Relaxed structures: Hf2Ti3N5

The amount of Zr in Hf2Ti3N5 was varied, by putting it in place of one Ti atom (site 1 of 2) in cells of 30 and 20 atoms. In each cell the atoms and the lattice relaxed.

Zr substituting for Ti (site 1 of 2) in Hf2Ti3N5 (R-3m), 11.1% Zr, relaxed in PBEsol (VASP):
{"group": "C2/m", "cell": {"a": 5.35, "b": 9.273, "c": 12.636, "beta": 98.08}, "sites": [["Hf", "4i", 0.0981, 0.5, 0.7949], ["Hf", "8j", 0.0985, 0.1668, 0.7949], ["N", "2d", 0, 0.5, 0.5], ["N", "4h", 0, 0.1665, 0.5], ["N", "4i", 0.1031, 0, 0.3097], ["N", "4i", 0.1933, 0.5, 0.1019], ["N", "8j", 0.1029, 0.3333, 0.309], ["N", "8j", 0.2043, 0.1703, 0.1019], ["Ti", "4g", 0, 0.3334, 0], ["Ti", "4i", 0.1977, 0, 0.5921], ["Ti", "8j", 0.1975, 0.3333, 0.5922], ["Zr", "2a", 0, 0, 0]]}

Zr substituting for Ti (site 1 of 2) in Hf2Ti3N5 (R-3m), 16.7% Zr, relaxed in PBEsol (VASP):
{"group": "R-3m", "cell": {"a": 3.096, "c": 75.255}, "sites": [["Hf", "6c", 0, 0, 0.1998], ["Hf", "6c", 0, 0, 0.2977], ["N", "6c", 0, 0, 0.0529], ["N", "6c", 0, 0, 0.1506], ["N", "6c", 0, 0, 0.2487], ["N", "6c", 0, 0, 0.3521], ["N", "6c", 0, 0, 0.4497], ["Ti", "3b", 0, 0, 0.5], ["Ti", "6c", 0, 0, 0.0999], ["Ti", "6c", 0, 0, 0.4027], ["Zr", "3a", 0, 0, 0]]}
